Relaxed structures: Ti2AlN

One point defect at a time was put into Ti2AlN: N-on-Al antisite; H interstitial. The perfect cell has 32 atoms. Its lattice was held, and the atoms relaxed.

A neutral N-on-Al antisite in Ti2AlN (P63/mmc), 32-atom cell, relaxed in PBE (Quantum ESPRESSO):
{"group": "P3m1", "cell": {"a": 5.988, "c": 13.629}, "sites": [["Al", "1c", "2/3", "1/3", 0.2522], ["Al", "3d", 0.1671, 0.3341, 0.2517], ["Al", "3d", 0.5013, 0.0025, 0.7547], ["N", "1a", 0, 0, 0.6644], ["N", "1b", "1/3", "2/3", 0.0011], ["N", "1b", "1/3", "2/3", 0.4998], ["N", "3d", 0.334, 0.167, 0.002], ["N", "3d", 0.3341, 0.167, 0.5004], ["Ti", "1a", 0, 0, 0.0871], ["Ti", "1a", 0, 0, 0.4148], ["Ti", "1c", "2/3", "1/3", 0.5827], ["Ti", "1c", "2/3", "1/3", 0.9145], ["Ti", "3d", 0.0021, 0.5011, 0.4166], ["Ti", "3d", 0.1589, 0.3177, 0.5911], ["Ti", "3d", 0.1662, 0.3325, 0.9184], ["Ti", "3d", 0.5006, 0.0012, 0.087]]}

A neutral H interstitial in Ti2AlN (P63/mmc), 32-atom cell, relaxed in PBE (Quantum ESPRESSO):
{"group": "P3m1", "cell": {"a": 5.988, "c": 13.629}, "sites": [["Al", "1b", "1/3", "2/3", 0.2498], ["Al", "1c", "2/3", "1/3", 0.7496], ["Al", "3d", 0.167, 0.334, 0.75], ["Al", "3d", 0.345, 0.1725, 0.2523], ["H", "1a", 0, 0, 0.1638], ["N", "1a", 0, 0, 0.4999], ["N", "1a", 0, 0, 0.994], ["N", "3d", 0.0006, 0.5003, 0.5007], ["N", "3d", 0.0006, 0.5003, 0.0001], ["Ti", "1b", "1/3", "2/3", 0.5854], ["Ti", "1b", "1/3", "2/3", 0.9148], ["Ti", "1c", "2/3", "1/3", 0.0845], ["Ti", "1c", "2/3", "1/3", 0.4169], ["Ti", "3d", 0.1649, 0.3297, 0.0862], ["Ti", "3d", 0.1666, 0.3333, 0.4142], ["Ti", "3d", 0.3326, 0.1663, 0.5856], ["Ti", "3d", 0.3344, 0.1672, 0.9139]]}
